Relaxed structures: Fe2RhAu

Films of Fe2RhAu with (100) faces were cut to different thicknesses. Each has the bulk's composition, and bare surfaces. Indices refer to the conventional cell of the ordered crystal (I4/mmm). On the tetragonal axes of the simpler crystal in which Rh and Au aren't told apart, (100) is of the type {110}. The in-plane lattice was held at the bulk's, and all atoms relaxed.

Fe2RhAu (I4/mmm), spin-polarized, relaxed in r2SCAN (VASP):
{"group": "I4/mmm", "cell": {"a": 3.885, "c": 7.429}, "sites": [["Au", "2b", 0, 0, 0.5], ["Fe", "4d", 0, 0.5, 0.25], ["Rh", "2a", 0, 0, 0]]}

The (100) surface of Fe2RhAu (I4/mmm), 3.8 Å film, spin-polarized, relaxed in PBEsol (VASP):
8
Lattice="7.4045 0 0 0 3.8159 0 0 0 14.9079" pbc="T T F"
Au 0 1.908 6.239
Fe 1.957 0 6.644
Fe 5.447 0 6.644
Rh 3.702 1.908 6.76
Rh 0 0 8.148
Fe 1.745 1.908 8.264
Fe 5.66 1.908 8.264
Au 3.702 0 8.669

The (100) surface of Fe2RhAu (I4/mmm), 3.8 Å film, spin-polarized, relaxed in r2SCAN (VASP) (doubtful: this method may have relaxed the cell to another structure than the given one):
8
Lattice="7.4292 0 0 0 3.8852 0 0 0 14.9079" pbc="T T F"
Au 0 1.943 6.028
Fe 2.134 0 6.485
Fe 5.295 0 6.485
Rh 3.715 1.943 7.043
Rh 0 0 7.865
Fe 1.58 1.943 8.423
Fe 5.849 1.943 8.423
Au 3.715 0 8.88

The (100) surface of Fe2RhAu (I4/mmm), 5.7 Å film, spin-polarized, relaxed in PBEsol (VASP):
12
Lattice="7.4045 0 0 0 3.8159 0 0 0 16.8159" pbc="T T F"
Au 0 1.908 6.474
Rh 3.702 1.908 6.519
Fe 1.861 0 6.619
Fe 5.543 0 6.619
Rh 0 0 8.408
Au 3.702 0 8.408
Fe 1.884 1.908 8.408
Fe 5.52 1.908 8.408
Fe 1.861 0 10.197
Fe 5.543 0 10.197
Au 0 1.908 10.342
Rh 3.702 1.908 10.296

The (100) surface of Fe2RhAu (I4/mmm), 5.7 Å film, spin-polarized, relaxed in r2SCAN (VASP):
12
Lattice="7.4292 0 0 0 3.8852 0 0 0 16.8159" pbc="T T F"
Au 0 1.943 6.455
Rh 3.715 1.943 6.488
Fe 1.862 0 6.596
Fe 5.568 0 6.596
Rh 0 0 8.408
Au 3.715 0 8.408
Fe 1.893 1.943 8.408
Fe 5.537 1.943 8.408
Fe 1.862 0 10.22
Fe 5.568 0 10.22
Rh 3.715 1.943 10.328
Au 0 1.943 10.361

The (100) surface of Fe2RhAu (I4/mmm), 7.6 Å film, spin-polarized, relaxed in PBEsol (VASP):
16
Lattice="7.4045 0 0 0 3.8159 0 0 0 18.7238" pbc="T T F"
Au 0 1.908 6.397
Fe 1.915 0 6.63
Fe 5.49 0 6.63
Rh 3.702 1.908 6.571
Rh 0 0 8.306
Fe 1.868 1.908 8.358
Fe 5.537 1.908 8.358
Au 3.702 0 8.514
Au 0 1.908 10.21
Fe 1.834 0 10.366
Fe 5.57 0 10.366
Rh 3.702 1.908 10.418
Fe 1.788 1.908 12.094
Fe 5.617 1.908 12.094
Rh 0 0 12.153
Au 3.702 0 12.327

The (100) surface of Fe2RhAu (I4/mmm), 7.6 Å film, spin-polarized, relaxed in r2SCAN (VASP):
16
Lattice="7.4292 0 0 0 3.8852 0 0 0 18.7238" pbc="T T F"
Au 0 1.943 6.363
Rh 3.715 1.943 6.528
Fe 1.914 0 6.593
Fe 5.515 0 6.593
Rh 0 0 8.293
Fe 1.886 1.943 8.351
Fe 5.543 1.943 8.351
Au 3.715 0 8.507
Au 0 1.943 10.217
Fe 1.828 0 10.373
Fe 5.601 0 10.373
Rh 3.715 1.943 10.431
Fe 1.801 1.943 12.131
Fe 5.628 1.943 12.131
Rh 0 0 12.195
Au 3.715 0 12.361
